Relaxed structures: In2Te3

Films of In2Te3 were cut with (0001) or (10-11) faces. Each has the bulk's composition, and bare surfaces. The in-plane lattice was held at the bulk's, and all atoms relaxed.

The (10-11) surface of In2Te3 (R-3c), 9.2 Å film, relaxed in r2SCAN (VASP):
15
Lattice="7.4964 0 0 -3.7482 7.0823 0 0 0 21.6503" pbc="T T F"
Te 1.143 5.446 7.124
Te 1.476 0.772 7.19
Te 5.014 3.129 8.121
In 3.692 5.727 8.371
In 0.354 3.102 8.589
In 3.695 0.377 9.099
Te 6.4 0.083 10.591
Te 2.103 2.813 10.825
Te -1.096 5.543 11.059
In 3.695 5.248 12.551
In 0.354 2.524 13.062
In -0.056 6.981 13.279
Te 5.014 2.497 13.529
Te 1.143 0.18 14.526
Te 1.476 4.853 14.46

The (10-11) surface of In2Te3 (R-3c), 9.2 Å film, relaxed in PBEsol (GPAW):
15
Lattice="7.4206 0 0 -3.7103 6.9809 0 0 0 21.6503" pbc="T T F"
Te 1.472 0.823 7.232
Te 1.114 5.446 7.183
Te 4.949 3.132 8.261
In 3.652 5.718 8.428
In 0.362 3.12 8.644
In 3.633 0.409 9.162
Te 6.33 0.161 10.635
Te 2.167 2.773 10.825
Te -1.091 5.385 11.015
In 3.633 5.136 12.489
In 0.362 2.425 13.006
In -0.058 6.808 13.222
Te 4.949 2.413 13.389
Te 1.472 4.722 14.419
Te 1.114 0.099 14.468
